Relaxed structures: Fe2Pd8Au

Films of Fe2Pd8Au were cut with (001), (100) or (110) faces. Each has the bulk's composition, and bare surfaces. Indices refer to the conventional cell of the ordered crystal (C2/m). The in-plane lattice was held at the bulk's, and all atoms relaxed.

Fe2Pd8Au (C2/m), spin-polarized, relaxed in PBEsol:
{"group": "C2/m", "cell": {"a": 13.805, "b": 3.88, "c": 6.162, "beta": 106.51}, "sites": [["Au", "2a", 0, 0, 0], ["Fe", "4i", 0.2253, 0.5, 0.6488], ["Pd", "4i", 0.0471, 0.5, 0.7248], ["Pd", "4i", 0.0999, 0, 0.4639], ["Pd", "4i", 0.1459, 0.5, 0.2047], ["Pd", "4i", 0.1829, 0, 0.913]]}

The (001) surface of Fe2Pd8Au (C2/m), 11.8 Å film, spin-polarized, relaxed in r2SCAN:
22
Lattice="7.2107 -0.0204 0 -1.0662 3.7939 0 0 0 24.3896" pbc="T T F"
Pd 2.218 0.623 6.554
Fe 4.671 1.313 7.315
Pd 0.015 2.051 7.534
Pd 2.723 2.812 7.999
Pd 5.234 3.518 8.587
Au 1.639 0.461 9.224
Pd 4.249 1.194 9.753
Pd -0.486 1.91 10.449
Pd 2.239 2.676 10.868
Fe 4.734 3.377 11.283
Pd 1.13 0.318 11.97
Pd 3.948 1.109 12.42
Fe 6.489 1.823 13.107
Pd 1.772 2.545 13.522
Pd 4.498 3.311 13.941
Pd 0.829 0.233 14.637
Au 3.439 0.966 15.166
Pd 5.988 1.683 15.803
Pd 1.289 2.409 16.391
Pd 3.997 3.17 16.855
Fe 0.407 0.114 17.075
Pd 2.86 0.804 17.836

The (001) surface of Fe2Pd8Au (C2/m), 11.8 Å film, spin-polarized, relaxed in PBEsol:
22
Lattice="7.1697 -0.0001 0 -1.0497 3.7351 0 0 0 24.3896" pbc="T T F"
Pd 2.239 0.629 6.601
Fe 4.692 1.318 7.34
Pd 0.069 2.035 7.572
Pd 2.75 2.788 8.05
Pd 5.246 3.489 8.619
Au 1.67 0.469 9.247
Pd 4.272 1.2 9.789
Pd -0.436 1.892 10.436
Pd 2.253 2.648 10.88
Fe 4.751 3.35 11.316
Pd 1.142 0.321 11.965
Pd 3.911 1.099 12.425
Fe 6.422 1.805 13.073
Pd 1.751 2.507 13.51
Pd 4.44 3.263 13.954
Pd 0.782 0.22 14.601
Au 3.384 0.951 15.143
Pd 5.927 1.666 15.771
Pd 1.253 2.367 16.34
Pd 3.934 3.121 16.818
Fe 0.362 0.102 17.049
Pd 2.814 0.791 17.788

The (100) surface of Fe2Pd8Au (C2/m), 13.2 Å film, spin-polarized, relaxed in r2SCAN:
22
Lattice="3.9409 0 0 0 6.2418 0 0 0 25.5828" pbc="T T F"
Fe 0 5.1 6.811
Pd 1.97 0.56 6.963
Pd 0 2.603 7.5
Pd 1.97 4.414 8.18
Pd 0 0.081 8.908
Au 1.97 1.945 9.426
Pd 0 3.848 10.102
Pd 1.97 5.716 10.853
Pd 0 1.269 11.445
Pd 1.97 3.204 11.883
Fe 0 5.038 12.43
Fe 1.97 0.919 13.153
Pd 0 2.753 13.7
Pd 1.97 4.688 14.137
Pd 0 0.242 14.73
Pd 1.97 2.109 15.481
Au 0 4.012 16.157
Pd 1.97 5.876 16.675
Pd 0 1.543 17.403
Pd 1.97 3.354 18.083
Pd 0 5.397 18.62
Fe 1.97 0.857 18.772

The (100) surface of Fe2Pd8Au (C2/m), 13.2 Å film, spin-polarized, relaxed in PBEsol:
22
Lattice="3.8798 0 0 0 6.1619 0 0 0 25.5828" pbc="T T F"
Fe 0 5.053 6.788
Pd 1.94 0.604 6.995
Pd 0 2.583 7.516
Pd 1.94 4.389 8.191
Pd 0 0.107 8.904
Au 1.94 1.951 9.444
Pd 0 3.822 10.102
Pd 1.94 5.66 10.83
Pd 0 1.279 11.421
Pd 1.94 3.199 11.896
Fe 0 4.999 12.446
Fe 1.94 0.882 13.137
Pd 0 2.682 13.687
Pd 1.94 4.602 14.162
Pd 0 0.221 14.752
Pd 1.94 2.059 15.481
Au 0 3.93 16.139
Pd 1.94 5.774 16.679
Pd 0 1.492 17.392
Pd 1.94 3.298 18.067
Pd 0 5.277 18.588
Fe 1.94 0.828 18.795

The (110) surface of Fe2Pd8Au (C2/m), 11.2 Å film, spin-polarized, relaxed in r2SCAN:
33
Lattice="6.2419 -0.0301 0 -2.0194 6.9223 0 0 0 23.8189" pbc="T T F"
Pd -0.112 6.637 6.506
Pd 3.434 5.443 6.943
Fe 1.077 4.599 7.286
Pd 5.079 3.386 7.417
Pd 2.458 2.41 7.694
Au -0.007 1.061 8.013
Pd 1.714 6.766 8.512
Pd -0.775 5.674 8.893
Fe 3.19 4.41 9.225
Pd 0.691 3.477 9.503
Pd 4.361 2.199 9.801
Pd 1.9 1.059 10.158
Pd 3.492 6.638 10.575
Fe 1.041 5.701 10.857
Pd -1.285 4.494 11.267
Pd 2.488 3.442 11.552
Au -0.011 2.187 11.909
Pd 3.733 0.903 12.267
Pd -0.756 6.803 12.552
Fe 3.161 5.566 12.962
Pd 0.71 4.629 13.244
Pd 4.32 3.286 13.661
Pd 1.86 2.145 14.018
Pd 5.53 0.868 14.316
Fe 1.012 6.857 14.594
Pd -1.266 5.624 14.926
Pd 2.487 4.501 15.307
Au -0.014 3.313 15.806
Pd 3.763 1.935 16.125
Pd 1.141 0.959 16.402
Fe 3.125 6.668 16.533
Pd 0.767 5.824 16.876
Pd 4.313 4.63 17.313

The (110) surface of Fe2Pd8Au (C2/m), 11.2 Å film, spin-polarized, relaxed in PBEsol:
33
Lattice="6.1619 -0.0004 0 -1.9608 6.8964 0 0 0 23.8189" pbc="T T F"
Pd -0.051 6.655 6.579
Pd 3.478 5.56 6.975
Fe 1.16 4.612 7.376
Pd 4.995 3.457 7.506
Pd 2.455 2.38 7.775
Au 0.004 1.106 8.061
Pd 1.749 6.786 8.568
Pd -0.706 5.68 8.932
Fe 3.146 4.46 9.222
Pd 0.681 3.458 9.537
Pd 4.307 2.231 9.837
Pd 1.885 1.065 10.199
Pd 3.512 6.681 10.588
Fe 1.085 5.68 10.881
Pd -1.263 4.494 11.26
Pd 2.469 3.442 11.551
Au 0 2.182 11.909
Pd 3.692 0.922 12.268
Pd -0.698 6.767 12.558
Fe 3.116 5.581 12.938
Pd 0.689 4.58 13.23
Pd 4.277 3.299 13.62
Pd 1.855 2.133 13.982
Pd 5.481 0.907 14.282
Fe 1.055 6.8 14.597
Pd -1.255 5.581 14.887
Pd 2.452 4.474 15.251
Au -0.004 3.258 15.757
Pd 3.707 1.984 16.044
Pd 1.166 0.907 16.312
Fe 3.041 6.649 16.443
Pd 0.723 5.7 16.843
Pd 4.252 4.606 17.239
